Relaxed structures: Ta2NbN3

Hydrostatic pressure was applied to Ta2NbN3. The atoms and the lattice relaxed at each pressure.

Ta2NbN3 (P-62m), at 2 GPa, relaxed in PBEsol (Quantum ESPRESSO):
{"group": "P-62m", "cell": {"a": 5.172, "c": 2.885}, "sites": [["N", "3f", 0, 0.3953, 0], ["Nb", "1a", 0, 0, 0], ["Ta", "2d", "1/3", "2/3", 0.5]]}

Ta2NbN3 (P-62m), at 4 GPa, relaxed in PBEsol (Quantum ESPRESSO):
{"group": "P-62m", "cell": {"a": 5.161, "c": 2.88}, "sites": [["N", "3f", 0, 0.3955, 0], ["Nb", "1a", 0, 0, 0], ["Ta", "2d", "1/3", "2/3", 0.5]]}

Ta2NbN3 (P-62m), at 8 GPa, relaxed in PBEsol (Quantum ESPRESSO):
{"group": "P-62m", "cell": {"a": 5.14, "c": 2.871}, "sites": [["N", "3f", 0, 0.3959, 0], ["Nb", "1a", 0, 0, 0], ["Ta", "2d", "1/3", "2/3", 0.5]]}
